Magnetic moments of Li4In3FeO8 (C2/m)

The starting structure is that of Li4VCr3O8 (C2/m), with V replaced by Fe, and Cr replaced by In.

Method
VASP relaxed the atoms and the lattice in PBE+U, with PBE PAW potentials (Li_sv, O, Fe_pv, In_d), a 520 eV cutoff, Gaussian smearing of 0.05 eV, U = 5.3 eV on Fe d and 4×4×5 k-points along the computed cell's own vectors. r2SCAN was run once at that geometry, with no U, from the same starting spins. The spins are collinear and spin–orbit coupling is left out, so no moment has an orbital part. An atom's moment is the part within a sphere round it, so the atoms' moments needn't add up to the cell's. In a test, such moments on V to Ni lay typically 0.2 to 0.4 μB from measured ordered moments.

Computing times, on virtual CPUs of a shared server
Method | k-points | Work | Runs | Total CPU time
PBE+U (VASP) | 4×4×5 | 1 cell of 16 atoms, relaxed | 2 | 17 min
r2SCAN (VASP) | 4×4×5 | 1 cell of 16 atoms, fixed geometry | 1 | 28 min
A total includes any relaxation, mostly from another method's geometry, and further runs for band edges, spin states, other properties or references, whose cells and meshes can differ.

The PBE+U formation energy is against the pure elements, each relaxed by the same method but with no U on Fe. It includes the fitted corrections of Wang et al. (2021) that the Materials Project uses: −0.687 eV for each O and −2.256 eV for each Fe. In a test on known compounds, such values lay typically 0.05 eV per atom from measured enthalpies, and over 0.18 in one case of ten. It doesn't show whether the crystal is stable against other compounds.

Results
Property | Method and value
Net spin moment of the 16-atom cell | PBE+U gives 5.00 μB, r2SCAN gives 5.00 μB
Formation energy | PBE+U gives −2.022 eV/atom
Volume | PBE+U gives 10.91 Å³ per atom

In PBE+U the state given has parallel spins, and a gap at the computed k-points. Its spins started with sizes of 5 μB on Fe. The crystal was relaxed from a start with parallel spins. No other order was tried, so the true one is left open. The relaxation kept the symmetry of the atoms and their starting spins. Any distortions of under 0.02 Å were then averaged out.

Structure
The crystal is monoclinic, C2/m (No. 12), with a = 10.707 Å, b = 6.324 Å, c = 5.489 Å, β = 110.0°. These and the sites are of the conventional cell, and the computed one has 16 atoms.

Element | Site | Position | Spin moment in PBE+U (μB) | Spin moment in r2SCAN (μB)
Li | 4i | 0.2565, 0, 0.5543 | 0.00 | 0.00
Li | 4e | 1/4, 1/4, 0 | 0.00 | 0.00
O | 4i | 0.3836, 0, 0.2338 | 0.09 | 0.11
O | 4i | 0.1207, 0, 0.7438 | 0.01 | 0.01
O | 8j | 0.1169, 0.2643, 0.2362 | 0.08 | 0.11
Fe | 2b | 0, 1/2, 0 | 4.28 | 4.14
In | 2a | 0, 0, 0 | 0.00 | 0.00
In | 4h | 0, 0.2553, 1/2 | 0.00 | 0.00